Relaxed structures: BaGa3Si

Superlattices of BaGa3Si and BaGa3Ge were built with (110) interfaces. Each has n planes of Si and then n of Ge, and n was varied. Indices refer to the conventional cell of the ordered crystal (I4mm). Each stands free: its atoms and lattice relaxed, so the two kinds of layer share one in-plane lattice. The two pure crystals are given unstrained, in the same structure.

BaGa3Si (I4mm), relaxed in PBEsol (GPAW):
{"group": "I4mm", "cell": {"a": 4.629, "c": 10.098}, "sites": [["Ba", "2a", 0, 0, 0.9998], ["Ga", "2a", 0, 0, 0.625], ["Ga", "4b", 0, 0.5, 0.2532], ["Si", "2a", 0, 0, 0.375]]}

Ba2Ga6SiGe (Amm2), 1 + 1 superlattice, relaxed in PBEsol (GPAW):
{"group": "Amm2", "cell": {"a": 6.574, "b": 6.587, "c": 10.151}, "sites": [["Ba", "2a", 0, 0, 0.9987], ["Ba", "2b", 0.5, 0, 0.5028], ["Ga", "2a", 0, 0, 0.3716], ["Ga", "2b", 0.5, 0, 0.8748], ["Ga", "8f", 0.2533, 0.2464, 0.2479], ["Ge", "2a", 0, 0, 0.624], ["Si", "2b", 0.5, 0, 0.124]]}

Ba2Ga6SiGe (Aem2), 2 + 2 superlattice, relaxed in PBEsol (GPAW):
{"group": "Aem2", "cell": {"a": 13.111, "b": 6.578, "c": 10.192}, "sites": [["Ba", "4c", 0.1239, 0.25, 0.2523], ["Ba", "4c", 0.3739, 0.25, 0.7494], ["Ga", "4a", 0, 0, 0.4982], ["Ga", "4b", 0.5, 0, 0.4979], ["Ga", "4c", 0.1246, 0.25, 0.626], ["Ga", "4c", 0.3746, 0.25, 0.1207], ["Ga", "8d", 0.2471, 0.0034, 0.9981], ["Ge", "4c", 0.3738, 0.25, 0.3721], ["Si", "4c", 0.1237, 0.25, 0.8746]]}

BaGa3Ge (I4mm), relaxed in PBEsol (GPAW):
{"group": "I4mm", "cell": {"a": 4.677, "c": 10.208}, "sites": [["Ba", "2a", 0, 0, 0.9989], ["Ga", "2a", 0, 0, 0.6295], ["Ga", "4b", 0, 0.5, 0.2503], ["Ge", "2a", 0, 0, 0.3773]]}
